Relaxed structures: TaW3S7Te

In TaW3S7Te, every W atom was replaced by Mo or Sn. Each began in the structure of TaW3S7Te, and the atoms and the lattice relaxed within its symmetry.

TaSn3S7Te (P3m1), unstable to distortion according to a learned potential, relaxed in rev-vdW-DF2 (VASP):
{"group": "P3m1", "cell": {"a": 3.517, "c": 25.14}, "sites": [["S", "1b", "1/3", "2/3", 0.3123], ["S", "1b", "1/3", "2/3", 0.4421], ["S", "1b", "1/3", "2/3", 0.7927], ["S", "1c", "2/3", "1/3", 0.0696], ["S", "1c", "2/3", "1/3", 0.2017], ["S", "1c", "2/3", "1/3", 0.5555], ["S", "1c", "2/3", "1/3", 0.6754], ["Sn", "1b", "1/3", "2/3", 0.1374], ["Sn", "1c", "2/3", "1/3", 0.3774], ["Sn", "1c", "2/3", "1/3", 0.8549], ["Ta", "1b", "1/3", "2/3", 0.6153], ["Te", "1b", "1/3", "2/3", 0.9656]]}
